Relaxed structures: MoRu10Co

In MoRu10Co, one Co atom in 4 was replaced by Pd or Ir. All runs used one cell of 48 atoms, in which the atoms and the lattice relaxed.

MoRu10Co (R-3), relaxed in r2SCAN:
{"group": "R-3", "cell": {"a": 4.652, "c": 25.837}, "sites": [["Co", "3b", 0, 0, 0.5], ["Mo", "3a", 0, 0, 0], ["Ru", "6c", 0, 0, 0.1653], ["Ru", "6c", 0, 0, 0.332], ["Ru", "18f", 0.0022, 0.3286, 0.4176]]}

MoRu10Co (R-3), relaxed in PBEsol:
{"group": "R-3", "cell": {"a": 4.631, "c": 25.728}, "sites": [["Co", "3b", 0, 0, 0.5], ["Mo", "3a", 0, 0, 0], ["Ru", "6c", 0, 0, 0.1655], ["Ru", "6c", 0, 0, 0.3322], ["Ru", "18f", 0.002, 0.3288, 0.4176]]}

MoRu10Co (R-3), relaxed in HSE06:
{"group": "R-3", "cell": {"a": 4.619, "c": 25.683}, "sites": [["Co", "3b", 0, 0, 0.5], ["Mo", "3a", 0, 0, 0], ["Ru", "6c", 0, 0, 0.1649], ["Ru", "6c", 0, 0, 0.3315], ["Ru", "18f", 0.0023, 0.6732, 0.4175]]}

Pd substituting for Co in MoRu10Co (R-3), 1 in 4, relaxed in r2SCAN:
{"group": "R-3", "cell": {"a": 9.322, "c": 25.909}, "sites": [["Co", "9e", 0, 0.5, 0], ["Mo", "3b", 0, 0, 0.5], ["Mo", "9d", 0, 0.5, 0.5], ["Pd", "3a", 0, 0, 0], ["Ru", "6c", 0, 0, 0.1683], ["Ru", "6c", 0, 0, 0.3345], ["Ru", "18f", 0.0002, 0.5003, 0.1677], ["Ru", "18f", 0.0007, 0.1669, 0.0839], ["Ru", "18f", 0.0012, 0.665, 0.0823], ["Ru", "18f", 0.0022, 0.1699, 0.416], ["Ru", "18f", 0.0038, 0.8347, 0.2509], ["Ru", "18f", 0.0091, 0.5045, 0.3346]]}

Pd substituting for Co in MoRu10Co (R-3), 1 in 4, relaxed in PBEsol:
{"group": "R-3", "cell": {"a": 9.279, "c": 25.8}, "sites": [["Co", "9e", 0, 0.5, 0], ["Mo", "3b", 0, 0, 0.5], ["Mo", "9d", 0, 0.5, 0.5], ["Pd", "3a", 0, 0, 0], ["Ru", "6c", 0, 0, 0.168], ["Ru", "6c", 0, 0, 0.3344], ["Ru", "18f", 0.0003, 0.5, 0.1675], ["Ru", "18f", 0.0008, 0.8338, 0.0838], ["Ru", "18f", 0.0011, 0.3361, 0.0823], ["Ru", "18f", 0.0021, 0.8324, 0.4159], ["Ru", "18f", 0.0036, 0.169, 0.2509], ["Ru", "18f", 0.0078, 0.5039, 0.3345]]}

Pd substituting for Co in MoRu10Co (R-3), 1 in 4, relaxed in HSE06:
{"group": "R-3", "cell": {"a": 9.262, "c": 25.739}, "sites": [["Co", "9d", 0, 0.5, 0.5], ["Mo", "3a", 0, 0, 0], ["Mo", "9e", 0, 0.5, 0], ["Pd", "3b", 0, 0, 0.5], ["Ru", "6c", 0, 0, 0.1656], ["Ru", "6c", 0, 0, 0.3305], ["Ru", "18f", 0.0002, 0.5005, 0.3317], ["Ru", "18f", 0.0005, 0.8336, 0.5838], ["Ru", "18f", 0.0012, 0.3318, 0.9156], ["Ru", "18f", 0.0015, 0.8319, 0.9164], ["Ru", "18f", 0.0037, 0.169, 0.7506], ["Ru", "18f", 0.0136, 0.5066, 0.835]]}

Ir substituting for Co in MoRu10Co (R-3), 1 in 4, relaxed in r2SCAN:
{"group": "R-3", "cell": {"a": 9.32, "c": 25.9}, "sites": [["Co", "9e", 0, 0.5, 0], ["Ir", "3a", 0, 0, 0], ["Mo", "3b", 0, 0, 0.5], ["Mo", "9d", 0, 0.5, 0.5], ["Ru", "6c", 0, 0, 0.1676], ["Ru", "6c", 0, 0, 0.3347], ["Ru", "18f", 0.0006, 0.5007, 0.1678], ["Ru", "18f", 0.0008, 0.8335, 0.0834], ["Ru", "18f", 0.0011, 0.337, 0.0825], ["Ru", "18f", 0.0021, 0.8321, 0.4158], ["Ru", "18f", 0.0034, 0.502, 0.3348], ["Ru", "18f", 0.0035, 0.169, 0.251]]}

Ir substituting for Co in MoRu10Co (R-3), 1 in 4, relaxed in PBEsol:
{"group": "R-3", "cell": {"a": 9.278, "c": 25.791}, "sites": [["Co", "9e", 0, 0.5, 0], ["Ir", "3a", 0, 0, 0], ["Mo", "3b", 0, 0, 0.5], ["Mo", "9d", 0, 0.5, 0.5], ["Ru", "6c", 0, 0, 0.1675], ["Ru", "6c", 0, 0, 0.3346], ["Ru", "18f", 0.0006, 0.5007, 0.1677], ["Ru", "18f", 0.0008, 0.8335, 0.0834], ["Ru", "18f", 0.001, 0.3368, 0.0825], ["Ru", "18f", 0.0021, 0.8322, 0.4158], ["Ru", "18f", 0.0031, 0.5018, 0.3346], ["Ru", "18f", 0.0034, 0.1689, 0.251]]}

Ir substituting for Co in MoRu10Co (R-3), 1 in 4, relaxed in HSE06:
{"group": "R-3", "cell": {"a": 9.255, "c": 25.738}, "sites": [["Co", "9e", 0, 0.5, 0], ["Ir", "3a", 0, 0, 0], ["Mo", "3b", 0, 0, 0.5], ["Mo", "9d", 0, 0.5, 0.5], ["Ru", "6c", 0, 0, 0.1677], ["Ru", "6c", 0, 0, 0.3351], ["Ru", "18f", 0.0006, 0.5007, 0.1683], ["Ru", "18f", 0.0007, 0.833, 0.0835], ["Ru", "18f", 0.0011, 0.337, 0.0827], ["Ru", "18f", 0.0019, 0.8322, 0.4159], ["Ru", "18f", 0.0034, 0.1686, 0.2508], ["Ru", "18f", 0.0034, 0.5021, 0.3351]]}
